Relaxed structures: Fe4Co

In Fe4Co, every Co atom was replaced by Ni, Pd or Pt. Each began in the structure of Fe4Co, and the atoms and the lattice relaxed within its symmetry.

Fe4Pt (R-3m), spin-polarized, relaxed in PBE (VASP):
{"group": "R-3m", "cell": {"a": 4.155, "c": 12.791}, "sites": [["Fe", "6c", 0, 0, 0.0943], ["Fe", "6c", 0, 0, 0.2972], ["Pt", "3b", 0, 0, 0.5]]}

Fe4Pt (R-3m), held on the lattice of Fe4Co, spin-polarized, relaxed in PBE (VASP):
{"group": "R-3m", "cell": {"a": 4.027, "c": 12.341}, "sites": [["Fe", "6c", 0, 0, 0.0938], ["Fe", "6c", 0, 0, 0.2958], ["Pt", "3b", 0, 0, 0.5]]}
